Relaxed structures from a DFT study of Au on Ga's site in Ga2O3 (C2/m); octahedral Ga site

They can include metastable forms, forms that only their symmetry keeps from distorting, and reference structures, such as a clean host or a free molecule. Many lattices were held, and may come from another functional.

A supercell with the defect (1 Au, 35 Ga and 54 O atoms, charge +2), relaxed in r2SCAN:
90
Lattice="0 9.1397 0 7.5287 4.5699 -5.651 -10.8849 0 -5.6579" pbc="T T T"
O -3.655 6.102 -9.933
O -3.647 9.14 -9.918
O -3.654 12.179 -9.933
Ga -2.725 4.571 -9.577
Ga -2.648 7.619 -9.644
Ga -2.648 10.661 -9.644
O -5.915 4.571 -9.11
O 0.214 6.106 -9.097
O -5.935 7.624 -9.108
O 0.187 9.14 -9.081
O -5.932 10.659 -9.107
O 0.215 12.174 -9.096
O -2.176 7.607 -7.864
O -2.176 10.671 -7.864
O -2.16 4.57 -7.845
Ga -5.387 7.62 -7.374
Ga -5.385 10.663 -7.372
Ga -5.452 4.572 -7.341
Ga 0.704 6.088 -7.259
Ga 0.684 9.14 -7.3
Ga 0.706 12.192 -7.259
O 1.699 4.57 -7.066
O 1.682 7.616 -7.055
O 1.683 10.664 -7.055
O -4.454 3.056 -7.022
O -4.455 6.088 -7.022
O -4.448 9.141 -6.982
Ga -8.736 1.562 -6.766
Ga -8.735 7.576 -6.768
Ga -2.534 3.047 -6.685
Ga -8.692 4.569 -6.718
Ga 3.612 4.569 -6.697
Ga -2.534 6.093 -6.684
Ga 3.598 7.621 -6.693
Ga -2.514 9.14 -6.702
Ga 3.599 10.656 -6.693
O -6.777 1.522 -6.015
O -0.649 3.045 -5.999
O -6.786 4.569 -6.014
O 5.487 4.57 -6.003
O -0.648 6.092 -5.996
O -6.776 7.617 -6.014
O 5.486 7.621 -6.001
O -0.646 9.139 -5.997
O 5.486 10.659 -6.001
O -8.829 3.029 -5.309
O -2.712 4.57 -5.293
O -8.829 6.111 -5.309
O 3.425 6.093 -5.308
O -2.707 7.615 -5.3
O -8.858 9.141 -5.267
O 3.423 9.14 -5.299
O -2.708 10.663 -5.301
O 3.425 12.186 -5.308
Au -6.947 9.14 -4.679
Ga -6.95 3.11 -4.617
Ga -0.824 4.57 -4.583
Ga -6.95 6.03 -4.617
Ga 5.313 6.096 -4.617
Ga -0.808 7.619 -4.591
Ga 5.324 9.141 -4.624
Ga -0.808 10.66 -4.592
Ga 5.313 12.186 -4.617
O -5.058 3.046 -4.278
O 1.095 4.568 -4.279
O -5.058 6.091 -4.278
O 1.103 7.615 -4.258
O 1.102 10.662 -4.259
O -5.008 9.139 -4.22
Ga -3.999 1.57 -3.97
Ga 2.098 3.049 -3.997
Ga -4.043 4.569 -3.982
Ga 2.098 6.088 -3.998
Ga -3.999 7.568 -3.971
Ga 2.102 9.139 -3.98
O -1.187 3.043 -3.443
O -1.187 6.097 -3.442
O -1.188 9.14 -3.447
O -3.562 1.526 -2.202
O 2.593 3.054 -2.214
O -3.578 4.568 -2.208
O 2.593 6.084 -2.215
O -3.562 7.612 -2.202
O 2.549 9.139 -2.176
Ga -0.722 3.054 -1.668
Ga -0.722 6.086 -1.668
Ga -0.731 9.14 -1.675
O 0.271 1.523 -1.369
O 0.295 4.57 -1.379
O 0.272 7.618 -1.369

A supercell with the defect (1 Au, 63 Ga and 96 O atoms, charge +2), relaxed in r2SCAN:
160
Lattice="0 -12.1863 0 10.8849 0 5.6579 -2.7817 -6.0931 11.3065" pbc="T T T"
O -0.293 -10.657 1.363
O -0.286 -7.618 1.373
O -0.286 -4.568 1.373
O -0.293 -1.529 1.363
Ga 0.63 -12.186 1.732
Ga 0.706 -9.136 1.665
Ga 0.704 -6.093 1.669
Ga 0.706 -3.049 1.665
O 3.583 -10.644 2.206
O 3.557 -7.608 2.219
O 3.557 -4.579 2.219
O 3.583 -1.543 2.205
O 1.203 -9.15 3.436
O 1.184 -6.092 3.444
O 1.203 -3.034 3.436
O 1.211 -12.186 3.456
Ga 4.063 -10.665 4.043
Ga 4.045 -7.609 3.998
Ga 4.045 -4.578 3.998
Ga 4.062 -1.522 4.043
O 5.054 -12.187 4.236
O 5.042 -9.139 4.25
O 5.045 -6.094 4.281
O 5.042 -3.048 4.25
Ga 0.814 -13.711 4.615
Ga 6.964 -12.186 4.626
Ga 0.814 -10.66 4.615
Ga 6.958 -9.13 4.623
Ga 0.822 -7.618 4.596
Ga 6.962 -6.093 4.61
Ga 0.822 -4.567 4.596
Ga 6.958 -3.056 4.623
O 2.709 -13.706 5.302
O 8.839 -12.186 5.308
O 2.709 -10.666 5.302
O 8.841 -9.138 5.307
O 2.71 -7.618 5.301
O 8.849 -6.093 5.304
O 2.71 -4.568 5.301
O 8.841 -3.048 5.308
O 0.652 -12.186 6.009
O 6.774 -10.663 6.01
O 0.657 -9.142 6.001
O 6.785 -7.616 6.011
O 0.655 -6.093 6.009
O 6.785 -4.571 6.011
O 0.657 -3.044 6.001
O 6.774 -1.524 6.01
Ga 2.533 -12.187 6.715
Ga 8.665 -10.658 6.709
Ga 2.541 -9.139 6.698
Ga 8.682 -7.614 6.71
Ga 2.542 -6.093 6.678
Ga 8.682 -4.573 6.71
Ga 2.541 -3.048 6.699
Ga 8.666 -1.529 6.709
O -1.684 -13.711 7.032
O 4.45 -12.186 7.016
O -1.684 -10.662 7.032
O 4.449 -9.137 7.031
O 4.449 -3.049 7.031
O -1.673 -7.615 7.057
O 4.443 -6.093 7.055
O -1.673 -4.572 7.057
Ga -0.681 -15.227 7.303
Ga 5.444 -13.709 7.33
Ga -0.691 -12.187 7.313
Ga 5.444 -10.663 7.33
Ga -0.681 -9.146 7.302
Ga 5.453 -7.615 7.321
Ga -0.67 -6.093 7.323
Ga 5.454 -4.571 7.321
O 2.181 -13.715 7.862
O 8.332 -12.186 7.864
O 2.18 -10.658 7.862
O 8.319 -9.137 7.866
O 2.168 -7.61 7.859
O 8.325 -6.093 7.869
O 2.167 -4.576 7.859
O 8.319 -3.049 7.866
O -0.193 -15.224 9.089
O 5.916 -13.707 9.104
O -0.207 -12.186 9.091
O 5.916 -10.664 9.104
O -0.193 -9.149 9.089
O 5.895 -7.616 9.107
O -0.235 -6.093 9.133
O 5.896 -4.569 9.107
Ga 2.66 -13.703 9.632
Ga 8.783 -12.186 9.649
Ga 2.66 -10.669 9.632
Ga 8.797 -9.141 9.642
Ga 2.719 -7.617 9.592
Ga 8.81 -6.093 9.643
Ga 2.719 -4.569 9.592
Ga 8.797 -3.044 9.642
O 9.797 -13.705 9.921
O 3.65 -12.186 9.934
O 9.797 -10.667 9.92
O 9.799 -7.621 9.936
O 9.799 -4.564 9.936
O 3.647 -15.227 9.951
O 3.646 -9.145 9.951
O 3.643 -6.093 9.997
Ga -0.636 -16.711 10.199
Ga -0.583 -13.695 10.246
Ga -0.583 -10.678 10.245
Ga -0.636 -7.661 10.198
Ga 5.577 -15.226 10.264
Ga 5.566 -12.186 10.267
Ga 5.577 -9.146 10.264
Ga 5.587 -6.093 10.266
O 1.327 -16.755 10.948
O 1.317 -13.712 10.947
O 1.317 -10.661 10.947
O 1.327 -7.618 10.947
O 7.461 -15.237 10.956
O 7.453 -12.186 10.959
O 7.461 -9.135 10.956
O 7.468 -6.093 10.954
O -0.726 -15.256 11.654
O 5.394 -13.712 11.667
O -0.737 -12.186 11.658
O 5.394 -10.661 11.667
O -0.726 -9.116 11.654
O 5.399 -7.614 11.667
O -0.752 -6.093 11.697
O 5.399 -4.572 11.667
Ga 1.158 -15.149 12.339
Ga 1.158 -9.224 12.339
Au 1.161 -6.093 12.282
Ga 7.287 -13.709 12.362
Ga 1.143 -12.187 12.358
Ga 7.287 -10.665 12.362
Ga 7.306 -7.617 12.353
Ga 7.306 -4.569 12.354
O 3.053 -15.229 12.689
O 3.049 -12.186 12.688
O 3.053 -9.143 12.689
O 3.1 -6.093 12.749
Ga 4.11 -16.706 12.996
Ga 4.064 -13.699 12.979
Ga 4.063 -10.673 12.979
Ga 4.11 -7.667 12.997
O 6.922 -15.238 13.514
O 6.929 -12.187 13.521
O 6.921 -9.135 13.514
O 6.923 -6.094 13.507
O 4.538 -16.754 14.768
O 4.529 -13.711 14.755
O 4.529 -10.661 14.755
O 4.538 -7.618 14.768
Ga 7.377 -15.224 15.292
Ga 7.401 -12.187 15.298
Ga 7.377 -9.149 15.292
Ga 7.365 -6.094 15.284
O 8.37 -16.759 15.591
O 8.4 -13.715 15.582
O 8.4 -10.658 15.582
O 8.37 -7.615 15.59

A supercell with the defect (1 Au, 35 Ga and 54 O atoms, charge +2), relaxed in HSE06:
90
Lattice="0 9.1259 0 7.529 4.563 -5.6313 -10.8985 0 -5.6559" pbc="T T T"
O -3.658 6.089 -9.922
O -3.651 9.126 -9.911
O -3.657 12.163 -9.923
Ga -2.737 4.563 -9.559
Ga -2.663 7.606 -9.631
Ga -2.663 10.645 -9.631
O -5.902 4.564 -9.093
O 0.238 6.079 -9.084
O -5.921 7.612 -9.091
O 0.199 9.127 -9.058
O -5.918 10.642 -9.09
O 0.238 12.174 -9.083
O -2.204 7.596 -7.854
O -2.205 10.655 -7.853
O -2.189 4.563 -7.831
Ga -5.383 7.609 -7.361
Ga -5.382 10.645 -7.36
Ga -5.452 4.564 -7.326
Ga 0.687 9.127 -7.28
Ga 0.708 6.077 -7.24
Ga 0.709 12.176 -7.24
O -4.466 3.049 -7.007
O 1.693 4.564 -7.041
O -4.466 6.079 -7.007
O 1.674 7.603 -7.037
O -4.454 9.126 -6.973
O 1.675 10.65 -7.037
Ga -8.749 1.561 -6.768
Ga -8.749 7.563 -6.768
Ga -2.541 3.041 -6.674
Ga -8.703 4.563 -6.72
Ga 3.611 4.563 -6.685
Ga -2.541 6.085 -6.673
Ga 3.595 7.61 -6.68
Ga -2.518 9.126 -6.695
Ga 3.596 10.642 -6.681
O -6.783 1.499 -6.007
O -0.655 3.041 -5.998
O -6.798 4.563 -6.017
O 5.486 4.563 -5.997
O -0.654 6.084 -5.996
O -6.783 7.626 -6.006
O 5.486 7.609 -5.994
O -0.653 9.126 -5.995
O 5.486 10.643 -5.994
O -8.832 3.02 -5.299
O -2.715 4.563 -5.274
O -8.832 6.105 -5.299
O 3.429 6.084 -5.286
O -2.712 7.603 -5.281
O 3.425 9.126 -5.277
O -2.713 10.647 -5.281
O 3.429 12.168 -5.286
O -8.845 9.126 -5.246
Au -6.953 9.126 -4.682
Ga -6.958 3.106 -4.612
Ga -0.826 4.563 -4.571
Ga -6.958 6.02 -4.612
Ga 5.318 6.086 -4.601
Ga -0.81 7.607 -4.579
Ga 5.329 9.126 -4.61
Ga -0.81 10.645 -4.58
Ga 5.318 12.167 -4.601
O -5.065 3.043 -4.28
O 1.097 4.562 -4.274
O -5.065 6.082 -4.28
O 1.104 7.604 -4.255
O 1.104 10.646 -4.255
O -5.029 9.126 -4.235
Ga -4.019 1.566 -3.973
Ga 2.09 3.045 -3.994
Ga -4.058 4.563 -3.983
Ga 2.091 6.079 -3.994
Ga -4.019 7.559 -3.974
Ga 2.093 9.125 -3.976
O -1.166 3.039 -3.433
O -1.166 6.087 -3.432
O -1.166 9.126 -3.437
O -3.59 1.524 -2.21
O 2.576 3.048 -2.214
O -3.603 4.563 -2.213
O 2.577 6.076 -2.214
O -3.59 7.602 -2.21
O 2.53 9.125 -2.174
Ga -0.712 3.05 -1.662
Ga -0.712 6.077 -1.662
Ga -0.719 9.126 -1.668
O 0.274 1.521 -1.362
O 0.297 4.563 -1.372
O 0.274 7.606 -1.362

A supercell with the defect (1 Au, 35 Ga and 54 O atoms, charge +2), relaxed in PBEsol:
90
Lattice="0 9.148 0 7.5225 4.574 -5.6366 -10.8866 0 -5.6577" pbc="T T T"
O -3.656 6.105 -9.922
O -3.65 9.148 -9.905
O -3.655 12.191 -9.922
Ga -2.728 4.575 -9.563
Ga -2.655 7.625 -9.633
Ga -2.654 10.671 -9.633
O -5.924 4.576 -9.102
O 0.2 6.107 -9.087
O -5.945 7.631 -9.1
O 0.172 9.149 -9.067
O -5.94 10.669 -9.099
O 0.201 12.19 -9.086
O -2.171 7.613 -7.856
O -2.17 10.681 -7.856
O -2.157 4.574 -7.834
Ga -5.383 7.628 -7.371
Ga -5.381 10.672 -7.369
Ga -5.449 4.576 -7.336
Ga 0.704 6.093 -7.253
Ga 0.684 9.149 -7.29
Ga 0.706 12.205 -7.253
O 1.696 4.575 -7.054
O -4.457 3.058 -7.016
O -4.458 6.095 -7.016
O 1.678 7.622 -7.048
O -4.448 9.149 -6.974
O 1.679 10.675 -7.049
Ga -8.735 1.562 -6.77
Ga -8.735 7.584 -6.77
Ga -2.535 3.049 -6.68
Ga -8.692 4.573 -6.719
Ga 3.61 4.573 -6.691
Ga -2.536 6.098 -6.679
Ga 3.595 7.628 -6.686
Ga -2.513 9.147 -6.7
Ga 3.596 10.667 -6.687
O -6.776 1.518 -6.01
O -0.65 3.048 -5.992
O -6.785 4.573 -6.012
O 5.485 4.574 -5.991
O -0.648 6.097 -5.989
O -6.775 7.629 -6.008
O 5.484 7.627 -5.989
O -0.647 9.147 -5.989
O 5.485 10.669 -5.989
O -8.829 3.033 -5.311
O -2.713 4.574 -5.289
O -8.828 6.116 -5.31
O 3.423 6.099 -5.3
O -2.709 7.623 -5.296
O -8.852 9.149 -5.268
O 3.42 9.149 -5.292
O -2.71 10.672 -5.296
O 3.424 12.198 -5.3
Au -6.948 9.148 -4.68
Ga -6.951 3.112 -4.612
Ga -0.824 4.574 -4.575
Ga -6.95 6.037 -4.612
Ga 5.311 6.101 -4.604
Ga -0.809 7.625 -4.583
Ga 5.323 9.149 -4.613
Ga -0.809 10.67 -4.583
Ga 5.312 12.198 -4.604
O -5.057 3.05 -4.276
O 1.096 4.573 -4.27
O -5.057 6.095 -4.276
O 1.103 7.621 -4.252
O 1.102 10.672 -4.253
O -5.014 9.147 -4.217
Ga -4.006 1.57 -3.97
Ga 2.094 3.052 -3.991
Ga -4.046 4.573 -3.98
Ga 2.094 6.093 -3.991
Ga -4.006 7.576 -3.971
Ga 2.097 9.147 -3.975
O -1.194 3.047 -3.44
O -1.194 6.103 -3.439
O -1.194 9.148 -3.444
O -3.554 1.527 -2.206
O 2.602 3.055 -2.211
O -3.568 4.573 -2.21
O 2.602 6.09 -2.211
O -3.554 7.619 -2.206
O 2.556 9.146 -2.175
Ga -0.716 3.057 -1.668
Ga -0.716 6.092 -1.668
Ga -0.724 9.148 -1.676
O 0.273 1.524 -1.369
O 0.297 4.575 -1.378
O 0.273 7.625 -1.368
